Relaxed structures: GeSi7

In GeSi7, one Ge atom in 4 was replaced by Ga or As. All runs used one cell of 32 atoms, in which the atoms and the lattice relaxed.

Ga substituting for Ge in GeSi7 (Pm), 1 in 4, relaxed in r2SCAN (VASP):
32
Lattice="6.677 6.3917 0 6.6697 -6.3834 0 0.0037 6.3875 -7.6541" pbc="T T T"
Si 11.118 2.799 -5.753
Si 2.269 3.634 -5.76
Si 8.909 5.968 -5.751
Si 4.445 2.794 -5.726
Si 8.93 3.613 -5.728
Si 2.252 5.985 -5.732
Si 4.459 6.812 -5.747
Si 11.115 6.816 -5.739
Ge 1.109 2.78 -3.853
Si 5.556 -0.399 -3.829
Si 7.782 0.38 -3.818
Ge 7.782 2.785 -3.802
Si 5.545 3.62 -3.816
Si 12.218 3.624 -3.838
Si 5.56 5.989 -3.825
Si 7.785 6.767 -3.836
Si 2.248 -0.403 -1.922
Si 8.906 -0.42 -1.903
Si 4.456 0.425 -1.907
Si 11.111 0.429 -1.915
Si 4.445 2.795 -1.901
Si 11.119 2.799 -1.928
Si 2.257 3.609 -1.926
Si 8.943 3.638 -1.894
Ge 7.773 -3.61 0
Si 5.528 -2.782 0
Si 5.568 -0.42 0
Si 12.217 -0.393 0
Si 1.104 0.369 0
Si 7.777 0.381 0
Ga 7.763 2.766 0
Si 5.543 3.632 0

Ga substituting for Ge in GeSi7 (Pm), 1 in 4, relaxed in PBEsol (GPAW):
32
Lattice="6.6832 6.3962 0 6.6754 -6.3874 0 0.0039 6.3918 -7.6563" pbc="T T T"
Si 11.127 2.801 -5.754
Si 2.281 3.645 -5.76
Si 8.92 5.968 -5.752
Si 4.452 2.796 -5.725
Si 8.939 3.613 -5.726
Si 2.257 5.995 -5.732
Si 4.467 6.819 -5.75
Si 11.123 6.823 -5.739
Ge 1.109 2.782 -3.86
Si 5.56 -0.398 -3.831
Si 7.788 0.377 -3.817
Ge 7.789 2.786 -3.797
Si 5.548 3.625 -3.814
Si 12.227 3.629 -3.842
Si 5.564 5.994 -3.826
Si 7.792 6.769 -3.839
Si 2.253 -0.397 -1.924
Si 8.916 -0.424 -1.904
Si 4.463 0.427 -1.907
Si 11.119 0.431 -1.917
Si 4.448 2.797 -1.902
Si 11.132 2.8 -1.932
Si 2.26 3.608 -1.93
Si 8.96 3.649 -1.896
Ge 7.778 -3.613 0
Si 5.528 -2.786 0
Si 5.571 -0.424 0
Si 12.225 -0.388 0
Si 1.104 0.365 0
Si 7.783 0.366 0
Ga 7.766 2.766 0
Si 5.536 3.643 0

As substituting for Ge in GeSi7 (Pm), 1 in 4, relaxed in r2SCAN (VASP):
32
Lattice="6.6806 6.3473 0 6.6861 -6.3525 0 -0.0027 6.3499 -7.687" pbc="T T T"
Si 4.462 2.771 -5.779
Si 11.134 2.768 -5.752
Si 8.947 3.595 -5.764
Si 2.233 5.946 -5.769
Si 8.93 5.955 -5.753
Si 4.447 6.754 -5.762
Si 11.142 6.754 -5.763
Si 2.278 3.591 -5.736
Ge 7.783 2.761 -3.851
Si 5.53 3.587 -3.85
Si 5.559 -0.397 -3.842
Si 7.793 0.352 -3.848
Ge 1.099 2.763 -3.836
Si 12.213 3.584 -3.837
Si 5.556 5.953 -3.845
Si 7.79 6.702 -3.839
Si 8.962 3.589 -1.951
Si 2.236 -0.404 -1.918
Si 8.932 -0.395 -1.934
Si 4.449 0.404 -1.925
Si 11.145 0.404 -1.924
Si 4.451 2.77 -1.935
Si 11.146 2.769 -1.908
Si 2.263 3.598 -1.923
Ge 7.803 -3.579 0
Si 5.555 -2.753 0
Si 5.554 -0.38 0
Si 12.244 -0.399 0
Si 7.804 0.327 0
Si 1.11 0.36 0
As 7.794 2.774 0
Si 5.492 3.59 0

As substituting for Ge in GeSi7 (Pm), 1 in 4, relaxed in PBEsol (GPAW):
32
Lattice="6.68 6.345 0 6.683 -6.3476 0 -0.0015 6.3463 -7.6997" pbc="T T T"
Si 4.463 2.77 -5.792
Si 11.136 2.767 -5.761
Si 8.95 3.599 -5.777
Si 2.233 5.943 -5.78
Si 8.929 5.959 -5.763
Si 4.446 6.75 -5.77
Si 11.143 6.751 -5.773
Si 2.275 3.586 -5.744
Si 7.791 0.349 -3.856
Ge 7.779 2.761 -3.863
Si 5.523 3.587 -3.86
Si 5.555 5.951 -3.853
Si 5.556 -0.395 -3.847
Ge 1.098 2.762 -3.837
Si 12.205 3.586 -3.84
Si 7.789 6.695 -3.844
Si 8.957 3.585 -1.955
Si 2.234 -0.404 -1.92
Si 8.93 -0.387 -1.937
Si 4.447 0.403 -1.929
Si 11.145 0.404 -1.926
Si 4.454 2.768 -1.939
Si 11.144 2.769 -1.908
Si 2.268 3.6 -1.923
Ge 7.801 -3.574 0
Si 5.55 -2.746 0
Si 5.549 -0.375 0
Si 12.243 -0.397 0
Si 7.8 0.329 0
Si 1.111 0.356 0
As 7.793 2.775 0
Si 5.494 3.585 0
